Relaxed structures: Ir3Co4

Films of Ir3Co4 with (11-20) faces were cut to different thicknesses. Each has the bulk's composition, and bare surfaces. Indices refer to the conventional cell of the ordered crystal (R-3m). On the cubic axes of the simpler crystal in which Co and Ir aren't told apart, (11-20) is of the type {110}. The in-plane lattice was held at the bulk's, and all atoms relaxed.

Ir3Co4 (R-3m), spin-polarized, relaxed in PBEsol:
{"group": "R-3m", "cell": {"a": 2.621, "c": 43.354}, "sites": [["Co", "6c", 0, 0, 0.2846], ["Co", "6c", 0, 0, 0.4257], ["Ir", "3a", 0, 0, 0], ["Ir", "6c", 0, 0, 0.1405]]}

Ir3Co4 (R-3m), spin-polarized, relaxed in r2SCAN+rVV10:
{"group": "R-3m", "cell": {"a": 2.633, "c": 43.671}, "sites": [["Co", "6c", 0, 0, 0.2847], ["Co", "6c", 0, 0, 0.4258], ["Ir", "3a", 0, 0, 0], ["Ir", "6c", 0, 0, 0.1406]]}

The (11-20) surface of Ir3Co4 (R-3m), 3.9 Å film, spin-polarized, relaxed in r2SCAN:
21
Lattice="14.693 0.0055 0 -0.4765 4.5496 0 0 0 15.6213" pbc="T T F"
Ir 8.295 1.641 6.557
Ir -0.238 2.275 6.584
Ir 5.922 2.914 6.557
Co 10.534 0.388 6.688
Co 2.036 1.015 6.687
Co 12.18 3.54 6.687
Co 3.683 4.167 6.688
Ir 0 0 7.811
Ir 6.181 0.653 7.811
Co 12.431 1.243 7.811
Co 3.93 1.838 7.811
Co 10.286 2.717 7.811
Co 1.785 3.312 7.811
Ir 8.036 3.902 7.811
Co 10.534 0.388 8.933
Co 2.036 1.015 8.935
Co 12.18 3.54 8.935
Co 3.683 4.167 8.933
Ir -0.238 2.275 9.037
Ir 8.295 1.641 9.064
Ir 5.922 2.914 9.064

The (11-20) surface of Ir3Co4 (R-3m), 3.9 Å film, spin-polarized, relaxed in PBEsol:
21
Lattice="14.5304 0 0 -0.4729 4.5156 0 0 0 15.6213" pbc="T T F"
Ir 8.198 1.627 6.56
Ir -0.236 2.258 6.585
Ir 5.86 2.889 6.56
Co 10.425 0.361 6.685
Co 2.018 0.996 6.687
Co 12.04 3.52 6.687
Co 3.633 4.154 6.685
Ir 0 0 7.811
Ir 6.088 0.637 7.811
Co 12.29 1.235 7.811
Co 3.872 1.87 7.811
Co 10.185 2.646 7.811
Co 1.767 3.28 7.811
Ir 7.969 3.879 7.811
Co 10.425 0.361 8.936
Co 2.018 0.996 8.935
Co 12.04 3.52 8.935
Co 3.633 4.154 8.936
Ir -0.236 2.258 9.036
Ir 8.198 1.627 9.061
Ir 5.86 2.889 9.061

The (11-20) surface of Ir3Co4 (R-3m), 5.2 Å film, spin-polarized, relaxed in r2SCAN:
28
Lattice="14.693 0.0055 0 -0.4765 4.5496 0 0 0 16.932" pbc="T T F"
Ir 8.359 1.646 6.584
Ir -0.238 2.275 6.595
Ir 5.858 2.909 6.584
Co 10.564 0.395 6.767
Co 2.05 1.006 6.763
Co 12.167 3.549 6.763
Co 3.652 4.16 6.767
Ir 6.189 0.656 7.601
Ir 8.028 3.899 7.601
Ir 0 0 7.664
Co 12.45 1.309 7.788
Co 3.915 1.897 7.808
Co 10.301 2.659 7.808
Co 1.766 3.246 7.788
Co 10.539 0.384 9.124
Co 2.004 0.971 9.144
Co 12.212 3.584 9.144
Co 3.677 4.171 9.124
Ir 8.266 1.624 9.331
Ir -0.238 2.275 9.268
Ir 5.95 2.931 9.331
Co 12.405 1.274 10.169
Co 3.891 1.885 10.165
Co 10.326 2.67 10.165
Co 1.812 3.281 10.169
Ir 0 0 10.337
Ir 6.096 0.634 10.348
Ir 8.121 3.921 10.348

The (11-20) surface of Ir3Co4 (R-3m), 5.2 Å film, spin-polarized, relaxed in PBEsol:
28
Lattice="14.5304 0 0 -0.4729 4.5156 0 0 0 16.932" pbc="T T F"
Ir 8.234 1.631 6.593
Ir -0.236 2.258 6.641
Ir 5.823 2.885 6.593
Co 2.041 1.016 6.748
Co 12.017 3.499 6.748
Co 10.473 0.366 6.76
Co 3.585 4.149 6.76
Ir 0 0 7.624
Ir 6.095 0.637 7.622
Ir 7.963 3.879 7.622
Co 12.312 1.273 7.802
Co 3.88 1.918 7.807
Co 10.178 2.597 7.807
Co 1.745 3.243 7.802
Co 10.414 0.339 9.125
Co 1.982 0.985 9.13
Co 12.076 3.53 9.13
Co 3.643 4.176 9.125
Ir 8.199 1.621 9.31
Ir -0.236 2.258 9.308
Ir 5.858 2.895 9.31
Co 12.253 1.242 10.184
Co 3.821 1.891 10.172
Co 10.236 2.624 10.172
Co 1.804 3.274 10.184
Ir 0 0 10.291
Ir 6.06 0.627 10.339
Ir 7.998 3.889 10.339

The (11-20) surface of Ir3Co4 (R-3m), 6.6 Å film, spin-polarized, relaxed in r2SCAN:
35
Lattice="14.693 0.0055 0 -0.4765 4.5496 0 0 0 18.2427" pbc="T T F"
Ir 8.311 1.634 6.548
Ir 5.905 2.921 6.548
Ir -0.238 2.275 6.58
Co 2.039 1.033 6.749
Co 12.178 3.522 6.749
Co 10.585 0.375 6.757
Co 3.632 4.18 6.757
Ir 0 0 7.715
Ir 6.159 0.643 7.69
Ir 8.058 3.912 7.69
Co 12.433 1.298 7.844
Co 3.921 1.895 7.826
Co 10.296 2.66 7.826
Co 1.784 3.257 7.844
Co 10.555 0.294 9.121
Co 2.033 0.999 9.121
Ir 8.323 1.63 9.121
Ir -0.238 2.275 9.121
Ir 5.894 2.925 9.121
Co 12.183 3.557 9.121
Co 3.661 4.261 9.121
Co 12.433 1.298 10.398
Co 3.921 1.895 10.417
Co 10.296 2.66 10.417
Co 1.784 3.257 10.398
Ir 0 0 10.528
Ir 6.159 0.643 10.552
Ir 8.058 3.912 10.552
Co 10.585 0.375 11.486
Co 2.039 1.033 11.494
Co 12.178 3.522 11.494
Co 3.632 4.18 11.486
Ir 8.311 1.634 11.695
Ir -0.238 2.275 11.662
Ir 5.905 2.921 11.695

The (11-20) surface of Ir3Co4 (R-3m), 6.6 Å film, spin-polarized, relaxed in PBEsol:
35
Lattice="14.5304 0 0 -0.4729 4.5156 0 0 0 18.2427" pbc="T T F"
Ir 8.226 1.619 6.557
Ir -0.236 2.258 6.594
Ir 5.831 2.897 6.557
Co 10.471 0.35 6.752
Co 2.017 0.994 6.757
Co 12.04 3.521 6.757
Co 3.586 4.166 6.752
Ir 0 0 7.738
Ir 6.078 0.642 7.701
Ir 7.98 3.873 7.701
Co 12.288 1.266 7.836
Co 3.86 1.913 7.829
Co 10.198 2.602 7.829
Co 1.769 3.25 7.836
Co 10.426 0.3 9.121
Co 2.026 0.984 9.121
Ir 8.221 1.613 9.121
Ir -0.236 2.258 9.121
Ir 5.837 2.903 9.121
Co 12.031 3.531 9.121
Co 3.632 4.216 9.121
Co 12.288 1.266 10.406
Co 3.86 1.913 10.414
Co 10.198 2.602 10.414
Co 1.769 3.25 10.406
Ir 0 0 10.504
Ir 6.078 0.642 10.542
Ir 7.98 3.873 10.542
Co 10.471 0.35 11.491
Co 2.017 0.994 11.486
Co 12.04 3.521 11.486
Co 3.586 4.166 11.491
Ir -0.236 2.258 11.649
Ir 8.226 1.619 11.686
Ir 5.831 2.897 11.686

The (11-20) surface of Ir3Co4 (R-3m), 6.6 Å film, spin-polarized, relaxed in r2SCAN+rVV10:
35
Lattice="14.6373 0.0045 0 -0.475 4.5354 0 0 0 18.2427" pbc="T T F"
Ir 8.281 1.627 6.55
Ir -0.237 2.268 6.582
Ir 5.881 2.912 6.55
Co 2.032 1.029 6.748
Co 12.131 3.511 6.748
Co 10.547 0.369 6.754
Co 3.616 4.171 6.754
Ir 0 0 7.723
Ir 6.133 0.642 7.699
Ir 8.029 3.898 7.699
Co 12.383 1.292 7.849
Co 3.904 1.892 7.83
Co 10.258 2.648 7.83
Co 1.779 3.248 7.849
Co 10.516 0.293 9.121
Co 2.028 0.997 9.121
Ir 8.291 1.624 9.121
Ir -0.237 2.268 9.121
Ir 5.871 2.916 9.121
Co 12.135 3.543 9.121
Co 3.646 4.247 9.121
Co 12.383 1.292 10.394
Co 3.904 1.892 10.413
Co 10.258 2.648 10.413
Co 1.779 3.248 10.394
Ir 0 0 10.519
Ir 6.133 0.642 10.544
Ir 8.029 3.898 10.544
Co 10.547 0.369 11.489
Co 2.032 1.029 11.495
Co 12.131 3.511 11.495
Co 3.616 4.171 11.489
Ir 8.281 1.627 11.693
Ir -0.237 2.268 11.66
Ir 5.881 2.912 11.693
